Crystal record: W2RuAl (Cmmm)

This crystal was derived from W2RuPt (Cmmm) by replacing Pt by Al.

Structure relaxed by r2SCAN in our DFT code. Relaxed separately: the hybrid HSE06 (our DFT code).

Computing times, on virtual CPUs of a shared Intel Xeon server
Method | k-points | One run
r2SCAN (our DFT code) | 8×8×13 | 61 s on 1 CPU
rSCAN (VASP) | 8×8×13 | not given
HSE06 (our DFT code) | 7×7×11 | 1.7 min on 2 CPUs
HISS (our DFT code) | 7×7×11 | 94 s on 2 CPUs
PBEsol+DMFT (w2dynamics) | 16×10×10 | not given
One run is the wall time to compute the 4-atom cell from scratch, at fixed geometry with those k-points, plus any analysis of its bands, orbitals and charges, which differs between methods. DMFT's k-points and times are for primitive cells, which can have fewer atoms, and one run covers its bands and all the iterations of its loop.

A machine-learned potential finds that this structure, once disturbed, distorts and gains at least 58 meV per atom. The plasma energy is the unscreened one, from the bands' slopes on the Fermi surface, which was sampled on a fine grid of its own, and not on the k-mesh. It is not the plasmon's energy, which is shifted by transitions between bands. Among metals that have been measured, Drude fits to optical data mostly come within 10% of such values for simple and noble metals. They are up to about 40% lower for transition metals and their compounds, and lower still for strongly correlated ones. The mean over directions is a root mean square. Spin-orbit coupling can matter with W: in tests on metals with 5d elements, it lowered the plasma energy by 5% typically and 17% at most. The product ρλ of resistivity and mean free path follows from the Fermi surface alone, which was sampled on a fine grid of its own, and not on the k-mesh. It assumes one mean free path λ for all electrons, and gives neither ρ nor λ by itself. The smaller it is, the less resistivity a thin film's or wire's surfaces add. As a guide to real films it is rough: among metals that have been measured, fits to resistivity against thickness match it for some, and are larger for most, at times tenfold. The mean over directions is a harmonic one. Spin-orbit coupling can matter with W: in tests on W and Pt, it raised ρλ by 10 to 25%. HSE06 tends to make a metal's bands too wide and its moments too large, so a GGA is often nearer to measurement. The density of states is a broadened average over interpolated bands, and can be 20% or more from the value at the Fermi level itself.

The crystal is orthorhombic (Cmmm). Its primitive cell in POSCAR format:
W2RuAl
1.0
2.6168 -4.1433 0
2.6168 4.1433 0
0 0 2.7568
Ru W Al
1 2 1
Direct
0.5 0.5 0.5
0 0.5 0
0.5 0 0
0 0 0.5

Volume per atom (Å³): r2SCAN gives 14.95, HSE06 gives 14.82
Drude plasma energy (mean over directions), in eV: r2SCAN gives 6.12
Resistivity times mean free path, ρλ (mean over directions), in 10⁻¹⁶ Ω m²: r2SCAN gives 7.43
Density of states at E_F (states/eV per atom): r2SCAN gives 0.77, HSE06 gives 0.57

It has no band gap in r2SCAN, and the states at the Fermi level are mainly W d and Ru d. It has none in HSE06 or HISS either. Dynamical mean-field theory (PBEsol+DMFT in w2dynamics; U = 4.7 eV and J = 0.62 eV on Ru d) describes the paramagnet at 600 K. Such results depend on U and J. The paramagnet is a Fermi liquid. It has a mass enhancement of 1.1 and no large unscreened d moment.

At 0 K, PBEsol in our DFT code finds it unstable against strain.